Co6Al3Ga5 (Pm)

This crystal was built from Co3Ga4 (R-3m) by replacing 37.5% of the Ga by Al in an ordered pattern.

Structure relaxed by r2SCAN in our DFT code. Also run on that structure: the hybrid HSE06 (our DFT code). Relaxed separately: PBEsol (our DFT code) and the machine-learned potential MACE-MPA-0.

Computing times, on virtual CPUs of a shared Intel Xeon server
Method | k-points | One run
r2SCAN (our DFT code) | 8×5×5 | 5.3 min on 2 CPUs
r2SCAN (GPAW) | 8×5×5 | not given
PBEsol (our DFT code) | 8×5×5 | 3.7 min on 2 CPUs
r2SCAN+rVV10 (our DFT code) | 8×5×5 | 5.2 min on 2 CPUs
HSE06 (our DFT code) | 8×5×5 | 12 min on 8 CPUs
HISS (our DFT code) | 8×5×5 | 11 min on 8 CPUs
MACE-MPA-0 | n/a | under 1 s on 1 CPU
One run is the wall time to compute the 14-atom cell from scratch, at fixed geometry with those k-points, plus any analysis of its bands, orbitals and charges, which differs between methods.

The properties listed below are for a state with no moment on Co. HSE06 tends to make a metal's bands too wide and its moments too large, so a GGA is often nearer to measurement. The density of states is a broadened average over interpolated bands, and can be 20% or more from the value at the Fermi level itself. The k-mesh alone can make changes of about 3% in the density of states, so its trend here is hardly resolved.

The crystal is monoclinic (Pm). Its primitive cell in extended XYZ format, in Å:
14
Lattice="2.0003 3.4646 0 -2.0032 1.1565 6.3996 6.0056 -3.4673 -0.0016" pbc="T T T"
Co 6.003 -3.466 0
Co 4.006 -0.003 0.005
Co -0.006 0.003 4.895
Co 4.006 -0.003 4.908
Co 4.012 -2.316 1.489
Co 1.992 1.16 1.492
Ga 0.019 -0.011 2.493
Ga 3.984 0.01 2.485
Ga 6.002 -1.156 0.942
Ga 0.008 2.305 5.465
Ga 1.99 -1.149 5.444
Al 3.996 -2.307 3.912
Al 2.006 1.151 3.918
Al 2.005 -1.158 0.936

Property | Method and value
Formation energy (eV/atom) | r2SCAN gives −0.269, PBEsol gives −0.391, MACE-MPA-0 gives −0.369
Volume per atom (Å³) | r2SCAN gives 12.68, PBEsol gives 12.62, MACE-MPA-0 gives 13.09
Density of states within 0.4 eV of E_F (states/eV per atom) | r2SCAN gives 0.68, HSE06 gives 0.45, PBEsol gives 0.72

It has no band gap in r2SCAN, and the states at the Fermi level are mainly Co d. It has none in HSE06 or HISS either.